Crystal record: La2YAlO6 (R-3)

This crystal was modelled from La2ScAlO6 (R-3; itself made from LaAlO3 by substitution) by replacing Sc by Y.

VASP relaxed the cell in PBEsol, with PBE PAW potentials (O, Al, Y_sv, La), a 520 eV cutoff, Gaussian smearing of 0.1 eV. A copy was also relaxed with the machine-learned potential CHGNet 0.3.0.

Computing times, on virtual CPUs of a shared server
Method | k-points | One run
PBEsol (VASP) | 7×7×7 | 3.4 min on 2 CPUs
revTPSS (VASP) | 7×7×7 | 11 min on 4 CPUs
CHGNet 0.3.0 | n/a | under 1 s on 1 CPU
One run is the wall time to compute the 10-atom cell from scratch, at fixed geometry with those k-points, plus any analysis of its bands, orbitals and charges, which differs between methods.

The crystal is trigonal (R-3). Its primitive cell in fractional coordinates:
a, b, c = 5.597, 5.597, 5.597 Å; α, β, γ = 61.67°, 61.67°, 61.67°
O 0.8199 0.2806 0.6447
O 0.2806 0.6447 0.8199
O 0.6447 0.8199 0.2806
O 0.1801 0.7194 0.3553
O 0.3553 0.1801 0.7194
O 0.7194 0.3553 0.1801
Al 0.5 0.5 0.5
Y 0 0 0
La 0.2587 0.2587 0.2587
La 0.7413 0.7413 0.7413

La has 6 O at 2.38 to 2.68 Å; Y has 6 O at 2.21 Å; Al has 6 O at 1.93 Å.

Property | PBEsol | CHGNet 0.3.0
Band gap (eV) | 4.34 | n/a
Formation energy (eV/atom) | −3.449 | n/a
Volume per atom (Å³) | 12.86 | 13.34
Harmonic-mean hole mass (m_e) | 1.39 | n/a

In PBEsol the gap is direct; the valence edge is mainly O p.

At 0 K, CHGNet 0.3.0 finds it unstable against strain.